Relaxed structures: LiTaO3

Hydrostatic pressure was applied to LiTaO3. The atoms and the lattice relaxed at each pressure.

LiTaO3 (Pnma), unstable to distortion according to a learned potential, relaxed in HSE06 (our DFT code):
{"group": "Pnma", "cell": {"a": 5.066, "b": 8.705, "c": 4.694}, "sites": [["Li", "4a", 0, 0, 0], ["O", "4c", 0.1201, 0.75, 0.1977], ["O", "8d", 0.2083, 0.6059, 0.7124], ["Ta", "4c", 0.0503, 0.25, 0.4414]]}

LiTaO3 (Pnma), at 3 GPa, relaxed in HSE06 (our DFT code):
{"group": "Pnma", "cell": {"a": 5.049, "b": 8.33, "c": 4.676}, "sites": [["Li", "4a", 0, 0, 0], ["O", "4c", 0.1035, 0.75, 0.1902], ["O", "8d", 0.1997, 0.6003, 0.7052], ["Ta", "4c", 0.0613, 0.25, 0.4437]]}

LiTaO3 (Pnma), at 3 GPa, relaxed in PBEsol (VASP):
{"group": "Pnma", "cell": {"a": 5.063, "b": 8.067, "c": 4.684}, "sites": [["Li", "4a", 0, 0, 0], ["O", "4c", 0.0924, 0.75, 0.1846], ["O", "8d", 0.1938, 0.5952, 0.6978], ["Ta", "4c", 0.0711, 0.25, 0.4456]]}

LiTaO3 (Pnma), at 3 GPa, relaxed in r2SCAN (our DFT code):
{"group": "Pnma", "cell": {"a": 5.063, "b": 8.098, "c": 4.69}, "sites": [["Li", "4a", 0, 0, 0], ["O", "4c", 0.0935, 0.75, 0.1855], ["O", "8d", 0.1937, 0.596, 0.6994], ["Ta", "4c", 0.0671, 0.25, 0.4464]]}

LiTaO3 (Pnma), at 6 GPa, relaxed in HSE06 (our DFT code):
{"group": "Pnma", "cell": {"a": 5.041, "b": 7.962, "c": 4.666}, "sites": [["Li", "4a", 0, 0, 0], ["O", "4c", 0.0902, 0.75, 0.1839], ["O", "8d", 0.1921, 0.5944, 0.6983], ["Ta", "4c", 0.0711, 0.25, 0.4469]]}

LiTaO3 (Pnma), at 6 GPa, relaxed in PBEsol (VASP):
{"group": "Pnma", "cell": {"a": 5.074, "b": 7.587, "c": 4.682}, "sites": [["Li", "4a", 0, 0, 0], ["O", "4c", 0.0784, 0.75, 0.1775], ["O", "8d", 0.1848, 0.5869, 0.6889], ["Ta", "4c", 0.0825, 0.25, 0.4513]]}

LiTaO3 (Pnma), at 6 GPa, relaxed in r2SCAN (our DFT code):
{"group": "Pnma", "cell": {"a": 5.062, "b": 7.723, "c": 4.683}, "sites": [["Li", "4a", 0, 0, 0], ["O", "4c", 0.0819, 0.75, 0.1794], ["O", "8d", 0.1866, 0.5896, 0.6924], ["Ta", "4c", 0.0764, 0.25, 0.4505]]}

LiTaO3 (Pnma), at 12 GPa, relaxed in HSE06 (our DFT code):
{"group": "Pnma", "cell": {"a": 5.066, "b": 7.258, "c": 4.653}, "sites": [["Li", "4a", 0, 0, 0], ["O", "4c", 0.0704, 0.75, 0.1721], ["O", "8d", 0.1797, 0.5818, 0.6844], ["Ta", "4c", 0.0878, 0.25, 0.4566]]}

LiTaO3 (Pnma), at 12 GPa, relaxed in PBEsol (VASP):
{"group": "Pnma", "cell": {"a": 5.143, "b": 6.933, "c": 4.665}, "sites": [["Li", "4a", 0, 0, 0], ["O", "4c", 0.0632, 0.75, 0.1661], ["O", "8d", 0.1754, 0.5745, 0.6745], ["Ta", "4c", 0.0979, 0.25, 0.4636]]}

LiTaO3 (Pnma), at 12 GPa, relaxed in r2SCAN (our DFT code):
{"group": "Pnma", "cell": {"a": 5.095, "b": 7.143, "c": 4.665}, "sites": [["Li", "4a", 0, 0, 0], ["O", "4c", 0.0671, 0.75, 0.1691], ["O", "8d", 0.1777, 0.5789, 0.6805], ["Ta", "4c", 0.0899, 0.25, 0.4599]]}
